Relaxed structures: VB3

In VB3, one B atom in 18 (4-fold site) was replaced by C, Al or Ga. All runs used one cell of 24 atoms, in which the atoms and the lattice relaxed.

VB3 (C2/m), relaxed in GAM (VASP):
{"group": "C2/m", "cell": {"a": 7.519, "b": 2.929, "c": 5.768, "beta": 112.99}, "sites": [["B", "4i", 0.0292, 0.5, 0.8659], ["B", "4i", 0.0548, 0, 0.7102], ["B", "4i", 0.1966, 0, 0.5299], ["V", "4i", 0.1927, 0, 0.1606]]}

VB3 (C2/m), relaxed in r2SCAN+D3(BJ)-ATM (our DFT code):
{"group": "C2/m", "cell": {"a": 7.571, "b": 2.934, "c": 5.875, "beta": 110.36}, "sites": [["B", "4i", 0.0378, 0.5, 0.8768], ["B", "4i", 0.0551, 0, 0.7154], ["B", "4i", 0.1902, 0, 0.5257], ["V", "4i", 0.1915, 0, 0.1667]]}

C substituting for B (4-fold site) in VB3 (C2/m), 1 in 18, relaxed in r2SCAN (our DFT code):
24
Lattice="3.7674 -4.3946 0.0129 -3.7674 -4.3946 -0.0129 2.0155 0 -5.5407" pbc="T T T"
B 1.493 -7.314 -4.877
B 1.493 -1.475 -4.877
B 1.488 -4.395 -4.848
V 3.132 -5.868 -4.609
V -0.652 -4.395 -4.592
V 3.132 -2.922 -4.609
B 4.776 -4.395 -4.062
B 1.034 -5.851 -3.943
B 1.034 -2.938 -3.943
B -0.394 -5.847 -2.914
B 3.452 -4.395 -2.902
B -0.394 -2.942 -2.914
B 2.399 -5.857 -2.621
B -1.498 -4.395 -2.608
B 2.399 -2.932 -2.621
B 0.987 -5.856 -1.586
B 0.987 -2.934 -1.586
C -2.788 -4.395 -1.523
V -1.102 -5.862 -0.925
V 2.673 -4.395 -0.918
V -1.102 -2.928 -0.925
B 0.552 -7.351 -0.703
B 0.533 -4.395 -0.678
B 0.552 -1.438 -0.703

C substituting for B (4-fold site) in VB3 (C2/m), 1 in 18, relaxed in PBEsol (our DFT code):
24
Lattice="3.7554 -4.3766 -0.0006 -3.7554 -4.3766 0.0006 2.0288 0 -5.5172" pbc="T T T"
B 1.508 -7.282 -4.851
B 1.508 -1.472 -4.851
B 1.505 -4.377 -4.822
V 3.14 -5.843 -4.596
V -0.631 -4.377 -4.571
V 3.14 -2.91 -4.596
B 4.776 -4.377 -4.056
B 1.044 -5.827 -3.919
B 1.044 -2.927 -3.919
B -0.385 -5.821 -2.897
B 3.464 -4.377 -2.892
B -0.385 -2.932 -2.897
B 2.404 -5.831 -2.614
B -1.487 -4.377 -2.591
B 2.404 -2.922 -2.614
B 0.989 -5.83 -1.588
B 0.989 -2.923 -1.588
C -2.774 -4.377 -1.501
V -1.101 -5.834 -0.916
V 2.667 -4.377 -0.921
V -1.101 -2.92 -0.916
B 0.547 -7.318 -0.705
B 0.531 -4.377 -0.68
B 0.547 -1.435 -0.705

C substituting for B (4-fold site) in VB3 (C2/m), 1 in 18, relaxed in GAM (VASP):
24
Lattice="3.7306 -4.369 -0.0647 -3.7306 -4.369 0.0647 2.1094 0 -5.3872" pbc="T T T"
B 1.612 -7.264 -4.682
B 1.607 -4.369 -4.658
B 1.612 -1.474 -4.682
V 3.215 -5.831 -4.54
V -0.533 -4.369 -4.455
V 3.215 -2.907 -4.54
B 4.809 -4.369 -4.004
B 1.095 -5.817 -3.792
B 1.095 -2.921 -3.792
B 3.472 -4.369 -2.873
B -0.369 -5.806 -2.823
B -0.369 -2.932 -2.823
B 2.468 -5.816 -2.56
B 2.468 -2.922 -2.56
B -1.399 -4.369 -2.478
B 1.016 -5.819 -1.583
B 1.016 -2.919 -1.583
C -2.729 -4.369 -1.434
V 2.649 -4.369 -0.915
V -1.096 -5.824 -0.843
V -1.096 -2.914 -0.843
B 0.522 -7.304 -0.735
B 0.511 -4.369 -0.711
B 0.522 -1.434 -0.735

C substituting for B (4-fold site) in VB3 (C2/m), 1 in 18, relaxed in r2SCAN+D3(BJ)-ATM (our DFT code):
24
Lattice="3.7598 -4.3838 0.0105 -3.7598 -4.3838 -0.0105 2.0148 0 -5.5245" pbc="T T T"
B 1.493 -7.295 -4.862
B 1.493 -1.472 -4.862
B 1.488 -4.384 -4.832
V 3.129 -5.853 -4.596
V -0.647 -4.384 -4.579
V 3.129 -2.915 -4.596
B 4.77 -4.384 -4.051
B 1.034 -5.836 -3.928
B 1.034 -2.931 -3.928
B -0.393 -5.833 -2.905
B 3.451 -4.384 -2.893
B -0.393 -2.935 -2.905
B 2.397 -5.842 -2.613
B -1.493 -4.384 -2.6
B 2.397 -2.925 -2.613
B 0.986 -5.841 -1.584
B 0.986 -2.927 -1.584
C -2.782 -4.384 -1.518
V -1.1 -5.847 -0.921
V 2.667 -4.384 -0.916
V -1.1 -2.921 -0.921
B 0.55 -7.332 -0.702
B 0.531 -4.384 -0.678
B 0.55 -1.436 -0.702

C substituting for B (4-fold site) in VB3 (C2/m), 1 in 18, relaxed in HSE06 (our DFT code):
24
Lattice="3.743 -4.3759 0.0021 -3.743 -4.3759 -0.0021 2.0181 0 -5.5139" pbc="T T T"
B 1.499 -7.279 -4.854
B 1.499 -1.473 -4.854
B 1.492 -4.376 -4.823
V 3.125 -5.841 -4.587
V -0.636 -4.376 -4.565
V 3.125 -2.91 -4.587
B 4.758 -4.376 -4.06
B 1.04 -5.825 -3.914
B 1.04 -2.927 -3.914
B -0.387 -5.82 -2.903
B 3.458 -4.376 -2.885
B -0.387 -2.932 -2.903
B 2.396 -5.831 -2.607
B -1.479 -4.376 -2.583
B 2.396 -2.921 -2.607
B 0.983 -5.829 -1.585
B 0.983 -2.923 -1.585
C -2.773 -4.376 -1.518
V -1.098 -5.833 -0.919
V 2.658 -4.376 -0.92
V -1.098 -2.918 -0.919
B 0.548 -7.319 -0.7
B 0.528 -4.376 -0.674
B 0.548 -1.433 -0.7

Al substituting for B (4-fold site) in VB3 (C2/m), 1 in 18, relaxed in r2SCAN (our DFT code):
24
Lattice="3.8758 -4.4728 0.0443 -3.8758 -4.4728 -0.0443 2.0282 0 -5.581" pbc="T T T"
B 1.44 -7.491 -4.87
B 1.447 -4.473 -4.89
B 1.44 -1.455 -4.87
V 3.107 -5.98 -4.657
V 3.107 -2.966 -4.657
V -0.705 -4.473 -4.622
B 4.715 -4.473 -4.086
B 0.996 -5.997 -4.049
B 0.996 -2.949 -4.049
B 3.247 -4.473 -3.054
B -0.372 -6.045 -2.951
B -0.372 -2.9 -2.951
B 2.395 -5.977 -2.624
B 2.395 -2.968 -2.624
B -0.747 -4.473 -2.389
Al -2.793 -4.473 -2
B 1.024 -6.019 -1.525
B 1.024 -2.927 -1.525
V -1.114 -6.009 -0.898
V 2.663 -4.473 -0.9
V -1.114 -2.937 -0.898
B 0.501 -4.473 -0.701
B 0.529 -7.431 -0.591
B 0.529 -1.515 -0.591

Al substituting for B (4-fold site) in VB3 (C2/m), 1 in 18, relaxed in PBEsol (our DFT code):
24
Lattice="3.8585 -4.4582 0.0312 -3.8585 -4.4582 -0.0312 2.0376 0 -5.555" pbc="T T T"
B 1.459 -4.458 -4.856
B 1.454 -7.467 -4.842
B 1.454 -1.449 -4.842
V 3.11 -5.965 -4.643
V -0.687 -4.458 -4.586
V 3.11 -2.952 -4.643
B 4.698 -4.458 -4.09
B 1.003 -5.977 -4.024
B 1.003 -2.939 -4.024
B 3.232 -4.458 -3.051
B -0.368 -6.032 -2.933
B -0.368 -2.884 -2.933
B 2.386 -5.958 -2.618
B 2.386 -2.959 -2.618
B -0.691 -4.458 -2.345
Al -2.753 -4.458 -2.003
B 1.019 -6 -1.522
B 1.019 -2.916 -1.522
V -1.109 -5.996 -0.882
V 2.656 -4.458 -0.906
V -1.109 -2.92 -0.882
B 0.495 -4.458 -0.701
B 0.527 -7.415 -0.596
B 0.527 -1.502 -0.596

Al substituting for B (4-fold site) in VB3 (C2/m), 1 in 18, relaxed in GAM (VASP):
24
Lattice="3.8086 -4.4627 -0.0349 -3.8086 -4.4627 0.0349 2.1051 0 -5.4224" pbc="T T T"
B 1.553 -7.472 -4.678
B 1.569 -4.463 -4.653
B 1.553 -1.454 -4.678
V 3.173 -5.984 -4.583
V 3.173 -2.942 -4.583
V -0.593 -4.463 -4.458
B 4.698 -4.463 -4.072
B 1.046 -5.98 -3.869
B 1.046 -2.946 -3.869
B 3.205 -4.463 -3.053
B -0.398 -6.036 -2.859
B -0.398 -2.889 -2.859
B 2.418 -5.955 -2.563
B 2.418 -2.971 -2.563
B -0.519 -4.463 -2.202
Al -2.619 -4.463 -1.931
B 0.996 -5.978 -1.549
B 0.996 -2.947 -1.549
V 2.64 -4.463 -0.911
V -1.101 -6.014 -0.799
V -1.101 -2.912 -0.799
B 0.505 -7.439 -0.655
B 0.495 -4.463 -0.68
B 0.505 -1.487 -0.655

Al substituting for B (4-fold site) in VB3 (C2/m), 1 in 18, relaxed in r2SCAN+D3(BJ)-ATM (our DFT code):
24
Lattice="3.8659 -4.4618 0.0417 -3.8659 -4.4618 -0.0417 2.0264 0 -5.5636" pbc="T T T"
B 1.44 -7.473 -4.853
B 1.447 -4.462 -4.871
B 1.44 -1.451 -4.853
V 3.103 -5.966 -4.644
V -0.7 -4.462 -4.605
V 3.103 -2.958 -4.644
B 4.705 -4.462 -4.075
B 0.996 -5.982 -4.033
B 0.996 -2.941 -4.033
B 3.24 -4.462 -3.046
B -0.372 -6.031 -2.942
B -0.372 -2.892 -2.942
B 2.39 -5.962 -2.617
B 2.39 -2.961 -2.617
B -0.737 -4.462 -2.375
Al -2.781 -4.462 -1.995
B 1.021 -6.005 -1.524
B 1.021 -2.919 -1.524
V -1.112 -5.995 -0.893
V 2.657 -4.462 -0.899
V -1.112 -2.929 -0.893
B 0.499 -4.462 -0.701
B 0.527 -7.414 -0.591
B 0.527 -1.509 -0.591

Al substituting for B (4-fold site) in VB3 (C2/m), 1 in 18, relaxed in HSE06 (our DFT code):
24
Lattice="3.8506 -4.4487 0.0348 -3.8506 -4.4487 -0.0348 2.0284 0 -5.5607" pbc="T T T"
B 1.444 -7.45 -4.852
B 1.451 -4.449 -4.872
B 1.444 -1.447 -4.852
V 3.099 -5.948 -4.641
V -0.686 -4.449 -4.6
V 3.099 -2.95 -4.641
B 4.699 -4.449 -4.074
B 1.004 -5.964 -4.024
B 1.004 -2.934 -4.024
B 3.234 -4.449 -3.056
B -0.37 -6.014 -2.944
B -0.37 -2.883 -2.944
B 2.385 -5.942 -2.614
B 2.385 -2.955 -2.614
B -0.73 -4.449 -2.371
Al -2.77 -4.449 -1.986
B 1.015 -5.986 -1.53
B 1.015 -2.912 -1.53
V -1.105 -5.977 -0.894
V 2.648 -4.449 -0.901
V -1.105 -2.921 -0.894
B 0.503 -4.449 -0.693
B 0.525 -7.389 -0.587
B 0.525 -1.508 -0.587

Ga substituting for B (4-fold site) in VB3 (C2/m), 1 in 18, relaxed in r2SCAN (our DFT code) (doubtful):
24
Lattice="3.8766 -4.4701 0.0285 -3.8766 -4.4701 -0.0285 2.0513 0 -5.6005" pbc="T T T"
B 1.473 -7.48 -4.889
B 1.478 -4.47 -4.917
B 1.473 -1.461 -4.889
V 3.147 -5.967 -4.662
V -0.673 -4.47 -4.658
V 3.147 -2.973 -4.662
B 1.026 -5.989 -4.055
B 4.788 -4.47 -4.084
B 1.026 -2.951 -4.055
B 3.267 -4.47 -3.056
B -0.345 -6.028 -2.955
B -0.345 -2.912 -2.955
B 2.403 -5.975 -2.641
B 2.403 -2.965 -2.641
B -0.917 -4.47 -2.523
Ga -2.835 -4.47 -1.914
B 1.028 -5.997 -1.529
B 1.028 -2.943 -1.529
V -1.102 -5.999 -0.911
V 2.661 -4.47 -0.909
V -1.102 -2.942 -0.911
B 0.519 -4.47 -0.689
B 0.533 -7.4 -0.587
B 0.533 -1.541 -0.587

Ga substituting for B (4-fold site) in VB3 (C2/m), 1 in 18, relaxed in PBEsol (our DFT code):
24
Lattice="3.8601 -4.4543 0.0152 -3.8601 -4.4543 -0.0152 2.0615 0 -5.5741" pbc="T T T"
B 1.487 -7.455 -4.86
B 1.491 -4.454 -4.886
B 1.487 -1.453 -4.86
V 3.15 -5.95 -4.649
V -0.654 -4.454 -4.621
V 3.15 -2.959 -4.649
B 4.773 -4.454 -4.082
B 1.034 -5.968 -4.032
B 1.034 -2.941 -4.032
B 3.253 -4.454 -3.055
B -0.337 -6.016 -2.936
B -0.337 -2.893 -2.936
B 2.397 -5.956 -2.635
B 2.397 -2.953 -2.635
B -0.867 -4.454 -2.475
Ga -2.805 -4.454 -1.912
B 1.027 -5.979 -1.526
B 1.027 -2.93 -1.526
V -1.098 -5.983 -0.896
V 2.654 -4.454 -0.913
V -1.098 -2.925 -0.896
B 0.511 -4.454 -0.694
B 0.53 -7.381 -0.591
B 0.53 -1.527 -0.591

Ga substituting for B (4-fold site) in VB3 (C2/m), 1 in 18, relaxed in GAM (VASP):
24
Lattice="3.8152 -4.4638 -0.0423 -3.8152 -4.4638 0.0423 2.12 0 -5.4424" pbc="T T T"
B 1.567 -7.475 -4.697
B 1.585 -4.464 -4.681
B 1.567 -1.452 -4.697
V 3.192 -5.982 -4.6
V 3.192 -2.945 -4.6
V -0.575 -4.464 -4.475
B 4.728 -4.464 -4.084
B 1.063 -5.982 -3.894
B 1.063 -2.946 -3.894
B 3.197 -4.464 -3.074
B -0.364 -6.041 -2.864
B -0.364 -2.887 -2.864
B 2.424 -5.964 -2.579
B 2.424 -2.964 -2.579
B -0.575 -4.464 -2.232
Ga -2.659 -4.464 -1.904
B 1.012 -5.979 -1.54
B 1.012 -2.949 -1.54
V 2.638 -4.464 -0.917
V -1.096 -6.017 -0.805
V -1.096 -2.911 -0.805
B 0.491 -4.464 -0.696
B 0.507 -7.427 -0.644
B 0.507 -1.5 -0.644

Ga substituting for B (4-fold site) in VB3 (C2/m), 1 in 18, relaxed in r2SCAN+D3(BJ)-ATM (our DFT code):
24
Lattice="3.8673 -4.4587 0.0256 -3.8673 -4.4587 -0.0256 2.0503 0 -5.5835" pbc="T T T"
B 1.474 -7.461 -4.872
B 1.479 -4.459 -4.9
B 1.474 -1.457 -4.872
V 3.144 -5.952 -4.649
V -0.667 -4.459 -4.642
V 3.144 -2.965 -4.649
B 4.781 -4.459 -4.071
B 1.027 -5.974 -4.04
B 1.027 -2.943 -4.04
B 3.259 -4.459 -3.049
B -0.343 -6.014 -2.945
B -0.343 -2.904 -2.945
B 2.399 -5.96 -2.635
B 2.399 -2.957 -2.635
B -0.912 -4.459 -2.512
Ga -2.826 -4.459 -1.907
B 1.026 -5.982 -1.528
B 1.026 -2.935 -1.528
V -1.1 -5.984 -0.906
V 2.655 -4.459 -0.907
V -1.1 -2.934 -0.906
B 0.517 -4.459 -0.689
B 0.532 -7.382 -0.587
B 0.532 -1.536 -0.587

Ga substituting for B (4-fold site) in VB3 (C2/m), 1 in 18, relaxed in HSE06 (our DFT code):
24
Lattice="3.8526 -4.4464 0.0195 -3.8526 -4.4464 -0.0195 2.0515 0 -5.5822" pbc="T T T"
B 1.476 -7.44 -4.873
B 1.482 -4.446 -4.902
B 1.476 -1.452 -4.873
V 3.139 -5.936 -4.647
V -0.655 -4.446 -4.635
V 3.139 -2.956 -4.647
B 4.773 -4.446 -4.073
B 1.033 -5.957 -4.034
B 1.033 -2.936 -4.034
B 3.248 -4.446 -3.062
B -0.339 -6.001 -2.947
B -0.339 -2.892 -2.947
B 2.393 -5.943 -2.632
B 2.393 -2.95 -2.632
B -0.897 -4.446 -2.507
Ga -2.815 -4.446 -1.906
B 1.02 -5.967 -1.533
B 1.02 -2.926 -1.533
V -1.092 -5.968 -0.906
V 2.645 -4.446 -0.909
V -1.092 -2.925 -0.906
B 0.519 -4.446 -0.684
B 0.529 -7.359 -0.582
B 0.529 -1.534 -0.582
